Relaxed structures from a DFT study of interstitial Mo in AlN (P63mc)

They can include metastable forms and reference structures, such as a clean host or a free molecule. Learned potentials proposed many of the starting structures, and made any amorphous part.

A periodic cell (Al32MoN32, charge +4, atomic moments summing to 1.7 μB), relaxed in r2SCAN:
65
Lattice="7.7677 2.6908 -4.9791 -1.5535 8.0724 -4.9791 7.7677 2.6908 4.9791" pbc="T T T"
N 4.614 9.902 -8.061
N 7.792 9.917 -8.077
Al 6.213 9.153 -7.57
Al 3.102 8.971 -7.422
Al 6.213 7.341 -5.898
N 6.206 9.096 -5.656
N 7.731 6.242 -5.552
N 4.705 6.241 -5.546
N 3.154 8.953 -5.532
N 9.297 8.967 -5.536
N 10.858 11.669 -5.544
Al 7.953 4.342 -5.137
Al 0.063 7.145 -4.97
Al 7.753 9.862 -4.955
Al 12.394 12.558 -4.954
Al 3.108 7.187 -4.916
Al 9.324 7.195 -4.936
Al 4.667 9.86 -4.918
Al 10.807 9.899 -4.904
Mo 6.214 5.652 -4.06
N 7.723 4.542 -3.08
N 10.867 4.476 -3.082
N 4.69 4.553 -3.082
N 7.756 9.82 -3.058
N 1.58 4.5 -3.018
N 12.417 7.132 -2.998
N 3.084 7.185 -3.026
N 9.324 7.179 -3.048
N 4.671 9.844 -3.018
N 10.842 9.881 -3.025
N 13.979 9.894 -2.875
N 6.204 7.105 -2.82
Al 12.333 8.917 -2.562
Al 9.356 3.594 -2.458
Al 10.842 6.234 -2.506
Al 3.089 8.979 -2.455
Al 6.19 3.514 -2.358
Al 3.099 3.571 -2.445
Al 1.528 6.299 -2.443
Al 6.216 8.996 -2.4
Al 9.317 8.966 -2.447
Al 4.49 6.335 -2.241
Al 7.92 6.333 -2.244
N 1.68 0.827 -0.63
N 3.104 3.586 -0.559
N 9.292 3.584 -0.571
N 10.758 6.207 -0.611
N 9.367 8.933 -0.553
N 6.192 3.597 -0.513
N 13.984 6.339 -0.527
N 6.217 8.975 -0.496
N 4.628 6.284 -0.404
N 7.749 6.279 -0.409
Al 12.253 7.039 -0.164
Al 3.165 1.779 0.014
Al 10.844 4.445 0.025
Al 7.762 4.448 0.073
Al 4.638 4.459 0.083
Al 6.192 7.197 0.104
Al 9.324 7.186 0.086
N 10.892 4.498 1.913
N 7.788 4.435 1.968
Al 7.855 6.215 2.42
Al 9.379 3.54 2.465
Al 6.222 3.565 2.507

A periodic cell (Al78MoN78, charge +4, atomic moments summing to 1.7 μB), relaxed in r2SCAN:
157
Lattice="10.8748 2.6908 4.9791 6.2141 5.3816 -9.9581 -1.5535 8.0724 9.9581" pbc="T T T"
Al 7.87 6.224 -7.587
Al 6.218 7.348 -5.938
N 4.703 6.242 -5.584
N 7.733 6.244 -5.583
N 10.854 6.268 -5.56
Al 4.479 4.338 -5.187
Al 12.418 7.175 -4.978
Al 9.344 7.194 -4.949
Mo 6.217 5.644 -4.098
N 4.706 4.541 -3.126
N 7.725 4.545 -3.123
N 9.343 7.185 -3.062
N 12.414 7.179 -3.081
N 7.758 9.843 -3.07
N 10.869 9.871 -3.064
N 13.958 9.876 -3.066
N 15.519 7.129 -3.042
N 6.214 7.108 -2.883
Al 15.444 8.915 -2.611
Al 3.087 3.575 -2.483
Al 13.918 6.225 -2.542
Al 10.895 6.274 -2.465
Al 9.333 8.988 -2.466
Al 12.406 8.968 -2.481
Al 6.218 3.495 -2.383
Al 6.215 9.013 -2.433
Al 4.49 6.335 -2.294
Al 7.935 6.333 -2.285
N 3.145 3.6 -0.603
N 13.854 6.198 -0.633
N 10.847 6.268 -0.568
N 6.219 8.957 -0.559
N 9.332 8.954 -0.574
N 12.447 8.956 -0.577
N 4.667 11.647 -0.559
N 7.785 11.645 -0.573
N 10.894 11.657 -0.585
N 14.003 11.651 -0.587
N 1.56 0.897 -0.514
N 6.222 3.595 -0.542
N 4.647 6.277 -0.485
N 7.781 6.273 -0.475
Al 3.143 1.804 -0.003
Al 1.595 4.514 -0.014
Al 10.863 4.478 0.039
Al 12.372 7.173 0.019
Al 4.666 9.854 0.031
Al 7.784 9.85 0.013
Al 10.88 9.872 0.006
Al 13.962 9.886 0.02
Al 6.233 12.526 -0.007
Al 9.346 12.554 -0.006
Al 12.437 12.558 0.009
Al 4.668 4.477 0.075
Al 7.778 4.47 0.089
Al 3.082 7.199 0.072
Al 6.214 7.184 0.075
Al 9.346 7.189 0.083
N 3.137 1.811 1.903
N 1.612 4.535 1.871
N 4.674 4.484 1.946
N 10.879 4.48 1.949
N 3.115 7.192 1.946
N 6.22 7.173 1.948
N 12.437 7.179 1.919
N 7.778 9.833 1.9
N 4.666 9.86 1.936
N 10.872 9.871 1.899
N 13.96 9.882 1.908
N 6.242 12.515 1.927
N 15.552 12.54 1.904
N 9.347 12.565 1.89
N 12.442 12.565 1.907
N 7.781 4.473 1.966
N 9.342 7.167 1.96
N 0.006 1.826 2.075
Al 7.845 11.611 2.431
Al 3.121 3.604 2.513
Al 6.219 3.582 2.532
Al 1.565 6.315 2.52
Al 4.664 6.283 2.53
Al 7.772 6.276 2.526
Al 10.885 6.269 2.538
Al 3.105 8.973 2.521
Al 6.226 8.962 2.516
Al 9.336 8.967 2.505
Al 12.397 8.982 2.501
Al 4.67 11.637 2.461
Al 10.894 11.662 2.489
Al 13.978 11.685 2.51
Al 9.348 14.346 2.497
Al 12.435 14.35 2.51
Al 9.333 3.582 2.551
N 0.003 3.724 4.279
N 7.897 11.586 4.336
N 3.088 3.579 4.406
N 6.203 3.584 4.419
N 1.554 6.298 4.415
N 4.656 6.283 4.419
N 7.762 6.28 4.413
N 3.104 8.994 4.42
N 6.217 8.987 4.414
N 9.345 8.962 4.392
N 12.444 8.986 4.39
N 4.666 11.723 4.426
N 10.903 11.652 4.388
N 14 11.656 4.405
N 12.422 14.344 4.414
N 9.334 3.586 4.484
N 10.897 6.277 4.457
Al 6.404 12.414 4.781
Al 1.562 4.513 4.992
Al 4.655 4.492 4.998
Al 7.742 4.494 4.986
Al 10.886 4.494 5.008
Al 3.109 7.182 5.002
Al 6.209 7.177 4.998
Al 9.308 7.186 4.963
Al 1.511 9.807 5.001
Al 4.664 9.844 5.012
Al 7.804 9.817 4.99
Al 10.884 9.865 4.99
Al 12.44 12.542 4.982
Al 9.385 12.551 4.985
Al 13.978 15.216 4.981
N 0.004 7.174 6.916
N 3.105 7.173 6.897
N 6.211 7.184 6.893
N 9.276 7.226 6.851
N 1.556 9.871 6.9
N 4.66 9.863 6.897
N 7.748 9.896 6.882
N 10.87 9.86 6.891
N 12.419 12.524 6.88
N 9.313 12.561 6.883
Al 10.881 6.5 7.337
Al 1.56 6.273 7.483
Al 4.664 6.282 7.479
Al 7.757 6.296 7.472
Al -0.001 8.962 7.51
Al 3.104 8.951 7.487
Al 6.222 8.961 7.493
Al 9.303 9.005 7.488
Al 10.866 11.643 7.487
Al 7.798 11.654 7.494
N 3.122 8.972 9.378
N 6.221 8.974 9.386
N 9.303 8.985 9.387
N 10.842 11.641 9.387
N 7.746 11.673 9.377
Al 9.312 7.201 9.963
Al 4.672 9.847 9.999
Al 7.761 9.874 9.992
Al 10.862 9.86 9.987
N 4.672 9.87 11.886
N 7.776 9.872 11.897
Al 9.326 8.966 12.468

A periodic cell (Al32MoN32, charge +5, atomic moments summing to 0.9 μB), relaxed in r2SCAN:
65
Lattice="7.7677 2.6908 -4.9791 -1.5535 8.0724 -4.9791 7.7677 2.6908 4.9791" pbc="T T T"
N 7.824 9.864 -7.983
N 4.629 9.842 -7.864
Al 6.313 8.922 -7.559
Al 4.502 9.771 -5.941
N 2.986 8.902 -5.664
N 9.432 8.887 -5.607
N 4.649 6.299 -5.534
N 7.761 6.264 -5.55
N 6.214 9.051 -5.522
N 10.866 11.645 -5.477
Al 7.98 9.806 -5.171
Al 9.358 7.123 -4.968
Al 3.094 7.182 -4.96
Al 10.926 9.813 -4.973
Al 4.585 4.525 -4.893
Al 7.784 4.505 -4.891
Al 0.031 7.196 -4.898
Al 6.201 7.151 -4.932
Al 12.392 12.552 -4.877
Mo 5.858 10.543 -3.994
N 1.549 4.448 -3.073
N 3.136 7.191 -3.061
N 9.311 7.172 -3.084
N 10.831 9.814 -3.105
N 7.642 9.879 -3.119
N 4.631 4.49 -3.018
N 7.796 4.496 -2.999
N 10.895 4.48 -3.029
N 6.215 7.149 -3.046
N 12.395 7.191 -3.027
N 13.974 9.826 -3.006
N 4.693 9.883 -2.834
Al 6.211 3.683 -2.574
Al 10.694 11.558 -2.598
Al 0.013 3.608 -2.452
Al 9.345 3.587 -2.476
Al 1.621 6.23 -2.512
Al 7.791 6.297 -2.5
Al 10.848 6.28 -2.456
Al 9.339 8.917 -2.472
Al 3.099 3.576 -2.444
Al 4.658 6.267 -2.443
Al 3.024 8.911 -2.384
Al 12.38 8.984 -2.44
Al 6.329 8.746 -2.199
N 3.143 3.546 -0.556
N 4.71 6.244 -0.552
N 10.857 6.287 -0.568
N 7.762 6.396 -0.605
N 9.295 8.988 -0.588
N 1.528 0.899 -0.524
N 6.291 3.529 -0.532
N 9.286 3.56 -0.544
N 13.957 6.294 -0.398
N 6.203 8.971 -0.396
Al 7.824 4.676 -0.178
Al 10.853 4.515 0.022
Al 9.333 7.21 0.018
Al 3.11 1.784 0.051
Al 4.642 4.472 0.064
Al 6.199 7.142 0.1
N 7.706 4.366 1.853
N 10.803 4.494 1.893
Al 9.357 3.629 2.61
Al 6.068 3.799 2.777

A periodic cell (Al32MoN32, charge +5, atomic moments summing to 0.9 μB), relaxed in r2SCAN:
65
Lattice="7.7677 2.6908 -4.9791 -1.5535 8.0724 -4.9791 7.7677 2.6908 4.9791" pbc="T T T"
N 7.822 9.855 -8.006
N 4.634 9.845 -7.858
Al 6.314 8.929 -7.53
Al 4.534 9.791 -5.878
N 3.003 8.928 -5.651
N 9.431 8.919 -5.615
N 4.646 6.317 -5.544
N 7.763 6.291 -5.513
N 6.227 9.069 -5.53
N 10.867 11.678 -5.493
Al 7.957 9.79 -5.155
Al 3.094 7.199 -4.961
Al 6.185 7.195 -4.951
Al 9.374 7.16 -4.983
Al 10.923 9.847 -4.98
Al 7.792 4.539 -4.858
Al 4.557 4.555 -4.893
Al 0.03 7.192 -4.91
Al 12.395 12.545 -4.865
N 1.537 4.461 -3.066
N 3.133 7.219 -3.065
N 6.188 7.208 -3.068
N 9.335 7.226 -3.105
N 10.842 9.847 -3.109
N 7.657 9.939 -3.1
N 4.605 4.531 -3.025
N 10.919 4.513 -3.029
N 12.408 7.206 -3.01
N 13.985 9.843 -3.015
N 7.795 4.535 -2.868
N 4.715 9.952 -2.892
Al 6.15 3.657 -2.658
Al 7.784 6.436 -2.56
Al 10.713 11.584 -2.58
Al 9.418 3.554 -2.531
Al 1.625 6.245 -2.518
Al 10.851 6.312 -2.453
Al 9.346 8.967 -2.47
Al 12.389 9.006 -2.45
Al 0.006 3.596 -2.448
Al 3.09 3.601 -2.441
Al 4.652 6.303 -2.44
Al 3.069 8.952 -2.406
Al 6.277 8.824 -2.245
Al 7.803 4.649 -0.784
N 7.762 6.421 -0.654
N 9.281 3.549 -0.567
N 3.157 3.576 -0.554
N 6.273 3.57 -0.565
N 4.708 6.274 -0.553
N 10.846 6.297 -0.568
N 9.302 8.998 -0.587
N 1.544 0.928 -0.452
N 6.2 8.991 -0.426
N 13.959 6.313 -0.318
Al 10.84 4.525 0.031
Al 9.314 7.208 0.021
Al 3.14 1.819 0.061
Al 4.66 4.506 0.073
Al 6.216 7.153 0.084
Mo 7.479 2.694 1.002
N 10.814 4.515 1.907
N 7.713 4.388 2.027
Al 9.385 3.664 2.674
Al 6.054 3.787 2.834

A periodic cell (Al32MoN32, charge +5, net moment 1 μB), relaxed in HSE06:
65
Lattice="7.7677 2.6908 -4.9791 -1.5535 8.0724 -4.9791 7.7677 2.6908 4.9791" pbc="T T T"
N 4.661 9.908 -8.093
N 7.754 9.873 -8.045
Al 6.176 8.965 -7.544
Al 3.202 9.074 -7.376
N 6.081 8.932 -5.653
N 4.621 6.332 -5.624
N 7.743 6.329 -5.593
N 10.856 11.617 -5.564
N 3.065 9.012 -5.52
N 9.318 9.095 -5.526
Al 7.574 9.732 -5.168
Al 11.061 9.732 -5.16
Al 7.727 4.548 -4.985
Al 4.745 4.6 -4.976
Al -0.028 7.215 -4.968
Al 3.095 7.2 -4.972
Al 6.179 7.182 -5.011
Al 9.284 7.21 -5.023
Al 4.634 9.902 -4.976
Al 12.475 12.611 -4.984
Al 9.308 10.788 -3.995
N 7.835 9.962 -3.172
N 10.779 9.957 -3.17
N 4.649 4.486 -3.113
N 7.749 4.52 -3.094
N 3.121 7.179 -3.072
N 6.232 7.225 -3.123
N 9.287 7.215 -3.127
N 12.431 7.25 -3.149
N 4.677 9.911 -3.087
N 13.955 9.895 -3.146
N 1.547 4.514 -3.049
N 10.872 4.537 -2.853
Al 10.873 6.432 -2.726
Al 9.234 3.57 -2.581
Al 4.711 6.282 -2.566
Al 3.188 8.947 -2.582
Al -0.043 3.637 -2.499
Al 3.102 3.614 -2.522
Al 6.215 3.617 -2.509
Al 1.557 6.318 -2.509
Al 7.754 6.298 -2.514
Al 6.215 8.996 -2.519
Al 12.432 9.021 -2.534
Al 9.296 8.893 -2.395
N 4.783 6.237 -0.684
N 9.339 3.542 -0.573
N 3.098 3.607 -0.59
N 6.245 3.584 -0.618
Mo 10.869 4.731 -0.584
N 7.816 6.288 -0.614
N 13.955 6.305 -0.618
N 10.859 6.519 -0.641
N 6.224 9.003 -0.632
N 9.292 9.026 -0.564
N 1.532 0.948 -0.539
Al 4.71 4.476 -0.066
Al 3.079 1.834 0.011
Al 7.716 4.532 0.022
Al 6.259 7.2 -0.049
Al 9.218 7.284 0.066
N 10.86 4.428 1.742
N 7.73 4.537 1.894
Al 6.188 3.635 2.47
Al 9.193 3.696 2.585

A periodic cell (Al32MoN32, charge +4, net moment 2 μB), relaxed in HSE06:
65
Lattice="7.7677 2.6908 -4.9791 -1.5535 8.0724 -4.9791 7.7677 2.6908 4.9791" pbc="T T T"
N 4.662 9.909 -8.089
N 7.755 9.87 -8.052
Al 6.179 8.968 -7.543
Al 3.199 9.083 -7.358
N 6.087 8.929 -5.652
N 4.627 6.333 -5.626
N 7.743 6.329 -5.599
N 10.929 11.595 -5.603
N 3.068 9.015 -5.506
N 9.32 9.094 -5.53
Al 7.578 9.746 -5.169
Al 11.062 9.747 -5.162
Al 7.716 4.549 -4.984
Al 4.693 4.578 -4.989
Al -0.022 7.214 -4.968
Al 3.097 7.198 -4.977
Al 6.18 7.179 -5.012
Al 9.291 7.208 -5.022
Al 4.64 9.906 -4.978
Al 12.472 12.607 -4.989
Al 9.308 10.822 -3.966
N 12.427 7.25 -3.156
N 7.839 9.968 -3.168
N 10.777 9.962 -3.165
N 1.545 4.514 -3.054
N 4.648 4.486 -3.115
N 7.74 4.525 -3.101
N 3.123 7.176 -3.083
N 6.231 7.226 -3.121
N 9.285 7.215 -3.138
N 4.688 9.916 -3.096
N 13.953 9.897 -3.148
N 10.872 4.537 -2.884
Al 9.23 3.574 -2.58
Al 4.707 6.278 -2.567
Al 10.871 6.445 -2.628
Al 3.192 8.951 -2.584
Al -0.04 3.641 -2.507
Al 3.1 3.607 -2.525
Al 6.21 3.622 -2.512
Al 1.559 6.317 -2.514
Al 7.76 6.301 -2.513
Al 6.22 9.001 -2.52
Al 12.431 9.018 -2.536
Al 9.297 8.889 -2.397
N 4.782 6.236 -0.684
N 10.856 6.544 -0.688
N 9.27 3.522 -0.611
N 3.095 3.611 -0.602
N 6.233 3.587 -0.62
Mo 10.872 4.648 -0.58
N 7.817 6.292 -0.612
N 13.948 6.307 -0.618
N 6.232 9.005 -0.634
N 9.293 9.027 -0.567
N 1.528 0.951 -0.525
Al 4.696 4.475 -0.062
Al 6.265 7.2 -0.053
Al 3.078 1.847 0.042
Al 7.717 4.527 0.015
Al 9.268 7.262 0.049
N 10.859 4.43 1.815
N 7.728 4.538 1.896
Al 6.18 3.638 2.469
Al 9.195 3.706 2.603

A periodic cell (Al32MoN32, charge +3, net moment 3 μB), relaxed in HSE06:
65
Lattice="7.7677 2.6908 -4.9791 -1.5535 8.0724 -4.9791 7.7677 2.6908 4.9791" pbc="T T T"
Mo 6.414 10.664 -9.135
N 4.723 9.875 -8.082
N 7.728 9.906 -7.775
Al 3.13 8.969 -7.448
Al 6.218 8.876 -7.253
N 4.704 6.274 -5.559
N 7.766 6.44 -5.621
N 3.112 8.97 -5.557
N 10.749 11.606 -5.621
N 9.327 8.983 -5.506
N 6.187 8.994 -5.399
Al 7.755 4.738 -5.152
Al 12.218 12.467 -5.152
Al 4.668 4.497 -4.95
Al 3.143 7.165 -4.981
Al 9.358 7.195 -4.987
Al 10.891 9.85 -4.987
Al 6.195 7.189 -4.922
Al 4.617 9.9 -4.925
Al 7.784 9.874 -4.93
N 1.578 4.52 -3.089
N 4.669 4.497 -3.065
N 7.806 4.451 -3.103
N 10.864 4.487 -3.071
N 9.346 7.118 -3.107
N 3.103 7.162 -3.09
N 12.44 7.185 -3.053
N 10.952 9.899 -3.107
N 13.988 9.9 -3.071
N 6.226 7.144 -3.048
N 4.617 9.883 -3.027
N 7.808 9.86 -2.895
Al 6.134 8.928 -2.579
Al 9.502 8.882 -2.617
Al 3.119 3.622 -2.47
Al 0.017 3.669 -2.535
Al 1.559 6.292 -2.46
Al 4.652 6.276 -2.471
Al 7.793 6.284 -2.469
Al 10.908 6.269 -2.476
Al 3.059 8.939 -2.535
Al 12.468 8.97 -2.476
Al 6.159 3.637 -2.407
Al 9.418 3.656 -2.274
Al 7.926 9.792 -0.914
N 9.456 8.908 -0.709
N 1.528 0.912 -0.614
N 3.117 3.587 -0.581
N 4.68 6.296 -0.581
N 7.784 6.299 -0.578
N 10.915 6.268 -0.579
N 6.203 9.009 -0.614
N 6.211 3.606 -0.548
N 14.051 6.256 -0.534
N 9.301 3.624 -0.419
Al 3.117 1.802 0.017
Al 4.651 4.507 0.028
Al 6.227 7.188 0.017
Al 9.363 7.175 -0.002
Al 7.731 4.531 0.054
Al 10.868 4.519 0.058
N 10.923 4.516 1.932
N 7.746 4.539 1.952
Al 9.331 3.703 2.401
Al 6.211 3.606 2.5

A periodic cell (Al32MoN32, charge +2, net moment 2 μB), relaxed in HSE06:
65
Lattice="7.7677 2.6908 -4.9791 -1.5535 8.0724 -4.9791 7.7677 2.6908 4.9791" pbc="T T T"
Mo 6.432 10.651 -9.153
N 4.685 9.848 -8.062
N 7.737 9.901 -7.745
Al 3.124 8.967 -7.445
Al 6.207 8.887 -7.279
N 4.697 6.271 -5.56
N 7.768 6.435 -5.619
N 3.107 8.967 -5.552
N 10.754 11.607 -5.618
N 9.328 8.982 -5.502
N 6.183 8.988 -5.414
Al 7.794 4.736 -5.096
Al 12.239 12.434 -5.096
Al 4.684 4.488 -4.955
Al 3.135 7.165 -4.978
Al 9.359 7.198 -4.983
Al 10.889 9.848 -4.983
Al 6.195 7.187 -4.931
Al 4.619 9.9 -4.939
Al 7.776 9.878 -4.947
N 1.58 4.518 -3.084
N 4.68 4.49 -3.07
N 7.811 4.497 -3.083
N 10.87 4.494 -3.071
N 6.223 7.143 -3.059
N 9.347 7.134 -3.102
N 3.107 7.161 -3.085
N 12.448 7.181 -3.053
N 10.939 9.89 -3.102
N 13.986 9.891 -3.071
N 4.619 9.885 -3.046
N 7.795 9.867 -2.897
Al 6.132 8.926 -2.57
Al 9.472 8.9 -2.601
Al 3.129 3.619 -2.473
Al 0.015 3.659 -2.531
Al 1.556 6.294 -2.453
Al 4.659 6.269 -2.473
Al 7.793 6.29 -2.466
Al 10.907 6.276 -2.478
Al 3.068 8.946 -2.531
Al 12.462 8.968 -2.478
Al 6.196 3.615 -2.446
Al 9.404 3.66 -2.299
Al 7.89 9.813 -0.848
N 9.439 8.918 -0.699
N 1.551 0.971 -0.646
N 3.125 3.599 -0.581
N 6.218 3.602 -0.569
N 4.674 6.283 -0.581
N 7.784 6.305 -0.573
N 10.914 6.276 -0.581
N 6.163 8.959 -0.647
N 14.062 6.249 -0.528
N 9.304 3.631 -0.434
Al 3.115 1.81 0.014
Al 4.664 4.499 0.023
Al 7.732 4.529 0.04
Al 10.87 4.52 0.048
Al 6.219 7.185 0.014
Al 9.359 7.182 0.001
N 7.745 4.537 1.933
N 10.922 4.518 1.92
Al 9.332 3.706 2.409
Al 6.223 3.6 2.513

A periodic cell (Al32MoN32, charge +1, net moment 1 μB), relaxed in HSE06:
65
Lattice="7.7677 2.6908 -4.9791 -1.5535 8.0724 -4.9791 7.7677 2.6908 4.9791" pbc="T T T"
N 4.59 9.842 -8.027
N 7.858 9.831 -8.025
Al 6.221 8.916 -7.401
Al 3.094 8.959 -7.427
N 7.782 6.438 -5.62
N 10.757 11.593 -5.62
N 4.716 6.284 -5.549
N 3.111 8.965 -5.529
N 6.21 9.006 -5.528
N 9.335 8.978 -5.541
Al 7.774 4.742 -5.09
Al 12.221 12.447 -5.09
Al 3.178 7.17 -4.964
Al 9.358 7.21 -4.962
Al 10.878 9.842 -4.962
Al 7.78 9.876 -4.956
Al 4.668 4.497 -4.946
Al 6.217 7.23 -4.94
Al 4.655 9.887 -4.949
Mo 7.784 2.703 -4.139
N 1.592 4.491 -3.08
N 4.651 4.507 -3.056
N 10.89 4.509 -3.072
N 3.135 7.164 -3.08
N 9.341 7.175 -3.075
N 10.9 9.874 -3.075
N 13.983 9.866 -3.072
N 7.768 4.584 -3.046
N 6.23 7.206 -3.047
N 12.438 7.187 -3.048
N 4.659 9.877 -3.035
N 7.79 9.87 -3.039
Al 0.022 3.639 -2.531
Al 3.12 3.586 -2.467
Al 1.6 6.268 -2.458
Al 4.682 6.293 -2.467
Al 10.893 6.287 -2.468
Al 3.089 8.95 -2.532
Al 6.223 8.989 -2.47
Al 9.372 8.956 -2.531
Al 12.444 8.975 -2.469
Al 6.161 3.636 -2.418
Al 9.385 3.634 -2.422
Al 7.784 6.322 -2.448
N 1.567 0.908 -0.555
N 3.121 3.597 -0.571
N 4.673 6.287 -0.571
N 10.912 6.253 -0.57
N 13.993 6.289 -0.552
N 9.47 8.9 -0.643
N 6.226 8.978 -0.555
N 6.211 3.606 -0.544
N 9.302 3.598 -0.549
N 7.788 6.302 -0.549
Al 7.999 9.75 -0.112
Al 3.122 1.812 0.025
Al 4.66 4.501 0.036
Al 7.761 4.504 0.031
Al 10.844 4.48 0.039
Al 9.376 7.142 0.016
Al 6.22 7.18 0.025
N 7.772 4.506 1.945
N 10.871 4.48 1.933
Al 6.217 3.602 2.509
Al 9.323 3.595 2.508

A periodic cell (Al32MoN32), relaxed in HSE06:
65
Lattice="7.7677 2.6908 -4.9791 -1.5535 8.0724 -4.9791 7.7677 2.6908 4.9791" pbc="T T T"
Mo 6.216 10.755 -9.055
N 4.498 9.79 -8.066
N 7.931 9.776 -8.067
Al 3.057 8.936 -7.411
Al 6.21 8.989 -7.41
N 7.774 6.436 -5.618
N 10.745 11.579 -5.617
N 4.706 6.275 -5.533
N 3.095 8.953 -5.505
N 6.199 9.004 -5.525
N 9.332 8.965 -5.522
Al 7.76 4.745 -5.037
Al 12.203 12.437 -5.036
Al 4.668 4.483 -4.919
Al 3.166 7.156 -4.945
Al 6.211 7.228 -4.937
Al 9.35 7.195 -4.947
Al 10.874 9.834 -4.947
Al 4.644 9.878 -4.937
Al 7.769 9.868 -4.947
N 1.604 4.463 -3.062
N 7.756 4.666 -3.088
N 3.154 7.146 -3.062
N 9.338 7.18 -3.061
N 10.882 9.854 -3.061
N 4.667 4.483 -3.028
N 10.858 4.489 -3.045
N 6.219 7.22 -3.039
N 12.425 7.179 -3.037
N 4.639 9.874 -3.025
N 7.772 9.867 -3.031
N 13.972 9.883 -3.046
Al 0.01 3.641 -2.519
Al 3.132 3.562 -2.451
Al 4.697 6.272 -2.451
Al 10.877 6.27 -2.454
Al 3.067 8.937 -2.518
Al 9.354 8.953 -2.514
Al 12.439 8.974 -2.454
Al 6.223 3.585 -2.426
Al 9.304 3.585 -2.431
Al 1.62 6.243 -2.444
Al 7.774 6.341 -2.434
Al 6.204 8.992 -2.443
N 3.117 3.582 -0.551
N 10.903 6.244 -0.554
N 4.672 6.276 -0.552
N 9.46 8.891 -0.637
N 1.554 0.9 -0.536
N 6.207 3.593 -0.539
N 9.286 3.586 -0.545
N 7.778 6.3 -0.527
N 13.978 6.283 -0.533
N 6.213 8.968 -0.539
Al 7.994 9.738 -0.053
Al 4.659 4.487 0.043
Al 7.751 4.495 0.041
Al 10.83 4.464 0.042
Al 9.369 7.137 0.034
Al 3.097 1.793 0.054
Al 6.212 7.186 0.053
N 10.84 4.461 1.941
N 7.752 4.502 1.953
Al 6.203 3.597 2.538
Al 9.298 3.588 2.538

A periodic cell (Al32MoN32, charge +6), relaxed in HSE06:
65
Lattice="7.7677 2.6908 -4.9791 -1.5535 8.0724 -4.9791 7.7677 2.6908 4.9791" pbc="T T T"
N 4.667 9.909 -8.075
N 7.761 9.848 -8.049
Al 6.181 8.958 -7.528
Al 3.226 9.079 -7.312
N 4.616 6.306 -5.626
N 7.736 6.333 -5.599
N 6.107 8.943 -5.642
N 9.319 9.081 -5.542
N 10.827 11.661 -5.549
N 3.102 9 -5.445
Al 7.613 9.71 -5.134
Al 11.027 9.71 -5.13
Al 4.718 4.566 -4.972
Al 7.694 4.571 -4.986
Al 3.098 7.162 -4.976
Al 6.169 7.179 -5.011
Al 9.271 7.209 -5.03
Al 4.678 9.926 -4.974
Al 12.499 12.639 -4.963
Al 9.312 10.907 -3.907
N 12.443 7.259 -3.151
N 7.839 9.992 -3.17
N 10.78 9.983 -3.169
N 1.554 4.502 -3.058
N 4.638 4.483 -3.109
N 7.719 4.543 -3.097
N 3.118 7.156 -3.074
N 6.218 7.235 -3.123
N 9.27 7.225 -3.134
N 4.7 9.933 -3.087
N 13.957 9.898 -3.142
Al 9.181 3.547 -2.754
N 10.871 4.536 -2.845
Al 10.87 6.488 -2.767
Al 3.24 8.924 -2.742
Al 4.711 6.274 -2.556
Al -0.04 3.644 -2.503
Al 3.1 3.604 -2.512
Al 6.199 3.624 -2.504
Al 1.56 6.293 -2.508
Al 7.736 6.317 -2.507
Al 6.223 9.001 -2.515
Al 12.44 9.028 -2.532
Al 9.295 8.906 -2.41
Mo 10.87 4.607 -0.866
N 4.765 6.255 -0.676
N 10.859 6.398 -0.65
N 3.1 3.629 -0.564
N 6.253 3.599 -0.617
N 9.368 3.584 -0.559
N 7.8 6.299 -0.615
N 13.951 6.309 -0.616
N 6.214 9.007 -0.633
N 9.303 8.998 -0.576
N 1.51 0.932 -0.464
Al 3.085 1.839 -0.115
Al 4.717 4.492 -0.068
Al 7.697 4.566 0.039
Al 6.247 7.208 -0.044
Al 7.748 9.863 0.005
Al 9.235 7.245 0.057
N 7.736 4.538 1.907
N 10.864 4.422 1.971
Al 6.191 3.65 2.48
Al 9.177 3.705 2.648

A periodic cell (Al32MoN32, charge +4), relaxed in HSE06:
65
Lattice="7.7677 2.6908 -4.9791 -1.5535 8.0724 -4.9791 7.7677 2.6908 4.9791" pbc="T T T"
Mo 6.628 10.539 -9.013
N 4.755 9.894 -8.116
N 7.735 9.903 -7.806
Al 3.111 8.968 -7.461
Al 6.075 8.791 -7.224
N 4.696 6.284 -5.563
N 7.759 6.414 -5.606
N 3.111 8.979 -5.573
N 10.769 11.626 -5.606
N 9.32 8.986 -5.503
N 6.192 8.996 -5.411
Al 7.733 4.698 -5.132
Al 12.242 12.507 -5.131
Al 4.66 4.502 -4.958
Al 3.133 7.171 -4.99
Al 9.349 7.181 -4.985
Al 10.898 9.865 -4.985
Al 6.195 7.177 -4.917
Al 4.61 9.912 -4.921
Al 7.784 9.874 -4.906
N 7.806 4.414 -3.137
N 1.565 4.522 -3.09
N 4.669 4.497 -3.072
N 10.882 4.502 -3.078
N 9.346 7.115 -3.108
N 3.095 7.172 -3.09
N 12.444 7.183 -3.069
N 10.954 9.901 -3.108
N 13.985 9.877 -3.078
N 6.22 7.152 -3.046
N 4.621 9.885 -3.03
N 7.805 9.862 -2.907
Al 6.127 8.935 -2.58
Al 9.51 8.877 -2.618
Al 3.122 3.622 -2.475
Al 0.014 3.655 -2.518
Al 4.653 6.274 -2.475
Al 7.785 6.301 -2.483
Al 10.921 6.289 -2.48
Al 3.071 8.95 -2.518
Al 12.457 8.948 -2.48
Al 6.169 3.631 -2.428
Al 1.639 6.246 -2.413
Al 9.421 3.821 -2.244
Al 7.915 9.798 -0.959
N 9.443 8.916 -0.715
N 1.496 0.894 -0.586
N 3.11 3.592 -0.59
N 6.212 3.605 -0.565
N 4.673 6.299 -0.59
N 7.776 6.295 -0.595
N 10.902 6.27 -0.583
N 6.203 9.045 -0.586
N 14.033 6.266 -0.541
N 9.302 3.62 -0.432
Al 3.114 1.815 0.008
Al 4.651 4.508 0.012
Al 6.214 7.183 0.009
Al 9.352 7.18 -0.012
Al 7.717 4.53 0.058
Al 10.88 4.525 0.062
N 7.746 4.535 1.949
N 10.913 4.516 1.934
Al 9.322 3.707 2.399
Al 6.208 3.608 2.505
